Relaxed structures: La2O3

In La2O3, one La atom in 12 was replaced by Y, Zr or Ce. All runs used one cell of 30 atoms, in which the atoms and the lattice relaxed.

Y substituting for La in La2O3 (P-3m1), 1 in 12, relaxed in PBE (VASP):
{"group": "P31m", "cell": {"a": 6.785, "c": 12.314}, "sites": [["La", "1a", 0, 0, 0.8769], ["La", "2b", "1/3", "2/3", 0.3769], ["La", "2b", "1/3", "2/3", 0.8741], ["La", "3c", 0, 0.6685, 0.1251], ["La", "3c", 0, 0.6715, 0.6196], ["O", "1a", 0, 0, 0.1825], ["O", "1a", 0, 0, 0.6801], ["O", "2b", "1/3", "2/3", 0.1807], ["O", "2b", "1/3", "2/3", 0.6733], ["O", "3c", 0, 0.3196, 0.4979], ["O", "3c", 0, 0.3303, 0.0026], ["O", "3c", 0, 0.6655, 0.8221], ["O", "3c", 0, 0.6772, 0.3261], ["Y", "1a", 0, 0, 0.3705]]}

Zr substituting for La in La2O3 (P-3m1), 1 in 12, relaxed in PBE (VASP):
{"group": "P31m", "cell": {"a": 6.777, "c": 12.216}, "sites": [["La", "1a", 0, 0, 0.8792], ["La", "2b", "1/3", "2/3", 0.3768], ["La", "2b", "1/3", "2/3", 0.8725], ["La", "3c", 0, 0.6695, 0.1271], ["La", "3c", 0, 0.6787, 0.6172], ["O", "1a", 0, 0, 0.194], ["O", "1a", 0, 0, 0.6843], ["O", "2b", "1/3", "2/3", 0.1839], ["O", "2b", "1/3", "2/3", 0.6636], ["O", "3c", 0, 0.2869, 0.4907], ["O", "3c", 0, 0.3256, 0.0052], ["O", "3c", 0, 0.663, 0.8211], ["O", "3c", 0, 0.688, 0.3314], ["Zr", "1a", 0, 0, 0.3706]]}
